Relaxed structures: K4HgP2

In K4HgP2, every K atom was replaced by Na, Rb or Cs. Each began in the structure of K4HgP2, and the atoms and the lattice relaxed within its symmetry.

K4HgP2 (R-3m), relaxed in rev-vdW-DF2 (CP2K):
{"group": "R-3m", "cell": {"a": 5.622, "c": 27.148}, "sites": [["Hg", "3a", 0, 0, 0], ["K", "6c", 0, 0, 0.2075], ["K", "6c", 0, 0, 0.3902], ["P", "6c", 0, 0, 0.0894]]}

Na4HgP2 (R-3m), relaxed in rev-vdW-DF2 (CP2K):
{"group": "R-3m", "cell": {"a": 4.975, "c": 25.712}, "sites": [["Hg", "3a", 0, 0, 0], ["Na", "6c", 0, 0, 0.209], ["Na", "6c", 0, 0, 0.3985], ["P", "6c", 0, 0, 0.0942]]}

Rb4HgP2 (R-3m), relaxed in rev-vdW-DF2 (CP2K):
{"group": "R-3m", "cell": {"a": 5.906, "c": 27.813}, "sites": [["Hg", "3a", 0, 0, 0], ["P", "6c", 0, 0, 0.0875], ["Rb", "6c", 0, 0, 0.2081], ["Rb", "6c", 0, 0, 0.3863]]}

Cs4HgP2 (R-3m), relaxed in rev-vdW-DF2 (CP2K):
{"group": "R-3m", "cell": {"a": 6.212, "c": 28.401}, "sites": [["Cs", "6c", 0, 0, 0.2085], ["Cs", "6c", 0, 0, 0.3822], ["Hg", "3a", 0, 0, 0], ["P", "6c", 0, 0, 0.0856]]}

Rb4HgP2 (R-3m), held on the lattice of K4HgP2, relaxed in PBEsol (VASP):
{"group": "R-3m", "cell": {"a": 5.609, "c": 26.897}, "sites": [["Hg", "3a", 0, 0, 0], ["P", "6c", 0, 0, 0.0882], ["Rb", "6c", 0, 0, 0.2076], ["Rb", "6c", 0, 0, 0.3862]]}

Rb4HgP2 (R-3m), held on the lattice of K4HgP2, relaxed in rev-vdW-DF2 (CP2K):
{"group": "R-3m", "cell": {"a": 5.62, "c": 27.138}, "sites": [["Hg", "3a", 0, 0, 0], ["P", "6c", 0, 0, 0.0887], ["Rb", "6c", 0, 0, 0.2078], ["Rb", "6c", 0, 0, 0.3853]]}
